Relaxed structures: InAl2NP2

One point defect at a time was put into InAl2NP2: N vacancy; Al-on-P antisite; Li interstitial. The perfect cell has 30 atoms. Its lattice was held, and the atoms relaxed.

A neutral N vacancy in InAl2NP2 (I-4m2), 30-atom cell, spin-polarized, relaxed in r2SCAN (our DFT code):
{"group": "I-4", "cell": {"a": 8.345, "c": 15.356}, "sites": [["Al", "4e", 0, 0, 0.1932], ["Al", "8g", 0.1025, 0.3035, 0.3054], ["Al", "8g", 0.1135, 0.2759, 0.6995], ["In", "2b", 0, 0, 0.5], ["In", "8g", 0.1006, 0.301, 0.9979], ["N", "8g", 0.0871, 0.7945, 0.2477], ["P", "4f", 0, 0.5, 0.1037], ["P", "8g", 0.0965, 0.7988, 0.6094], ["P", "8g", 0.1027, 0.7974, 0.8934]]}

A neutral N vacancy in InAl2NP2 (I-4m2), 30-atom cell, spin-polarized, relaxed in PBEsol (VASP):
{"group": "I-4", "cell": {"a": 8.376, "c": 15.08}, "sites": [["Al", "4e", 0, 0, 0.1962], ["Al", "8g", 0.0999, 0.3035, 0.304], ["Al", "8g", 0.1131, 0.2818, 0.7049], ["In", "2b", 0, 0, 0.5], ["In", "8g", 0.1036, 0.3, 0.9976], ["N", "8g", 0.0893, 0.7931, 0.2472], ["P", "4f", 0, 0.5, 0.1029], ["P", "8g", 0.0941, 0.7982, 0.6122], ["P", "8g", 0.1008, 0.7963, 0.892]]}

A neutral Al-on-P antisite in InAl2NP2 (I-4m2), 30-atom cell, relaxed in r2SCAN (our DFT code):
30
Lattice="7.4636 -3.7318 0 3.7318 7.4636 0 -5.5977 -1.8659 7.678" pbc="T T T"
In 5.598 -1.866 0.014
In 2.032 1.831 0.064
In 5.432 5.632 0.064
P 3.666 -1.801 1.602
P 0.066 1.801 1.602
P 4.025 1.882 1.626
P 3.438 5.581 1.626
Al 7.464 1.866 1.849
Al -0.034 -0.001 3.03
Al 3.766 0.001 3.03
Al 3.732 3.732 3.037
Al 3.717 -3.574 3.137
Al 0.015 3.574 3.137
N 1.866 0 3.842
N 5.557 -0.073 3.891
N -1.825 0.073 3.891
N 1.927 3.64 3.851
N 5.537 3.823 3.851
Al 5.672 1.879 4.577
Al 1.792 5.584 4.577
Al 1.827 -1.857 4.666
Al -1.866 1.866 4.705
Al 1.905 1.857 4.666
P 3.709 -1.968 6.032
P -0.07 -1.913 5.98
P 3.802 1.913 5.98
P 0.023 1.968 6.032
P 0 5.598 6.058
In 0.218 -0.003 7.457
In 3.514 0.003 7.457

A neutral Al-on-P antisite in InAl2NP2 (I-4m2), 30-atom cell, relaxed in PBEsol (VASP):
30
Lattice="7.4913 -3.7457 0 3.7457 7.4913 0 -5.6185 -1.8728 7.5402" pbc="T T T"
In 5.618 -1.873 0.065
P 3.727 1.82 1.54
P 3.764 5.671 1.54
Al 7.491 1.873 1.641
P 3.753 -2.166 1.69
P 7.484 -1.58 1.69
Al 3.71 -0.091 2.902
Al 0.035 0.091 2.902
Al 3.746 3.746 2.912
Al 3.709 -3.757 3.518
Al 0.037 3.757 3.518
N 1.873 0 3.705
N -1.749 -0.008 3.758
N 5.495 0.008 3.758
N 5.487 3.737 3.811
N 2.005 3.755 3.811
Al 5.618 -1.873 4.414
Al -1.77 -1.854 4.504
Al 1.753 -1.846 4.511
Al 1.993 1.846 4.511
Al 5.516 1.854 4.504
P 3.726 -2.013 5.736
P 0.019 2.013 5.736
P 0 5.618 5.788
P -0.024 -1.835 6.008
P 3.769 1.835 6.008
In 3.719 -0.181 7.438
In 0.027 0.181 7.438
In -3.818 -0.02 7.529
In 0.073 3.766 7.529

A neutral Li interstitial in InAl2NP2 (I-4m2), 30-atom cell, relaxed in r2SCAN (our DFT code):
31
Lattice="7.4636 -3.7318 0 3.7318 7.4636 0 -5.5977 -1.8659 7.678" pbc="T T T"
In 5.537 5.598 0.018
In 1.793 1.804 0.057
In 5.55 1.928 0.057
P 3.673 -1.912 1.68
P -0.08 1.841 1.702
P 3.672 1.866 1.671
P 7.423 1.891 1.702
P 3.67 5.644 1.68
Li 5.538 -3.732 1.807
Al 3.718 -0.015 3.051
Al 7.403 0 3.079
Al 3.625 3.747 3.051
Al 0.134 0.002 3.178
Al 7.209 3.73 3.178
N -1.926 0 3.832
N 1.917 0.02 3.908
N 5.538 -0.019 3.875
N 5.426 3.712 3.908
N 1.805 3.751 3.875
Al 1.806 -1.866 4.698
Al 5.542 -1.899 4.652
Al -1.93 -1.833 4.652
Al 5.495 1.824 4.716
Al 1.849 1.908 4.716
P 3.682 -1.964 6.049
P -0.07 -1.768 6.049
P -0.059 1.875 6.045
P -0.062 5.589 6.045
P 3.672 1.866 6.153
In -0.062 -3.61 7.648
In 3.673 -0.122 7.648

A neutral Li interstitial in InAl2NP2 (I-4m2), 30-atom cell, relaxed in PBEsol (VASP):
31
Lattice="7.4913 -3.7457 0 3.7457 7.4913 0 -5.6185 -1.8728 7.5402" pbc="T T T"
In 5.558 5.618 0.022
In 1.791 1.798 0.062
In 5.579 1.947 0.062
P 3.685 1.873 1.645
Li 5.558 -3.746 1.731
P 3.687 -1.931 1.665
P -0.089 1.846 1.687
P 7.46 1.9 1.687
P 3.683 5.677 1.665
Al 3.728 -0.018 3.014
Al 3.643 3.763 3.014
Al 7.431 0 3.056
Al 0.106 0.009 3.177
Al 7.264 3.737 3.177
N -1.933 0 3.762
N 1.927 0.022 3.841
N 5.555 -0.017 3.804
N 5.444 3.723 3.841
N 1.816 3.762 3.804
Al 5.563 -1.897 4.537
Al -1.938 -1.849 4.537
Al 1.812 -1.873 4.576
Al 5.503 1.835 4.605
Al 1.867 1.91 4.605
P 3.695 -1.991 5.922
P -0.07 -1.755 5.922
P -0.055 1.886 5.919
P -0.066 5.606 5.919
P 3.685 1.873 6.054
In -0.066 -3.601 7.507
In 3.691 -0.145 7.507
